Relaxed structures: MgCuClBr3

In a sheet of MgCuClBr3, every Cu atom was replaced by Fe or Ni. Each began in the structure of MgCuClBr3, and the atoms and the in-plane lattice relaxed within its symmetry.

A sheet of MgCuClBr3, spin-polarized, relaxed in PBEsol (VASP):
6
Lattice="3.5747 0 0 0 6.6137 0 0 0 15.9946" pbc="T T F"
Cl 1.787 0.901 6.486
Br 0 4.202 6.563
Mg 0 0.028 7.855
Cu 1.787 3.4 8.049
Br 0 2.342 9.36
Br 1.787 5.661 9.508

A sheet of MgFeClBr3, spin-polarized, relaxed in PBEsol (VASP):
6
Lattice="3.675 0 0 0 6.4332 0 0 0 16.0804" pbc="T T F"
Br 0 4.242 6.481
Cl 1.837 1.112 6.663
Mg 0 0.026 7.953
Fe 1.837 3.207 7.992
Br 0 2.179 9.492
Br 1.837 5.317 9.475

A sheet of MgNiClBr3, spin-polarized, relaxed in PBEsol (VASP):
6
Lattice="3.6558 0 0 0 6.3303 0 0 0 16.0342" pbc="T T F"
Br 0 4.11 6.53
Cl 1.828 1.136 6.645
Mg 0 0.031 7.918
Ni 1.828 3.151 7.982
Br 0 2.196 9.416
Br 1.828 5.202 9.43
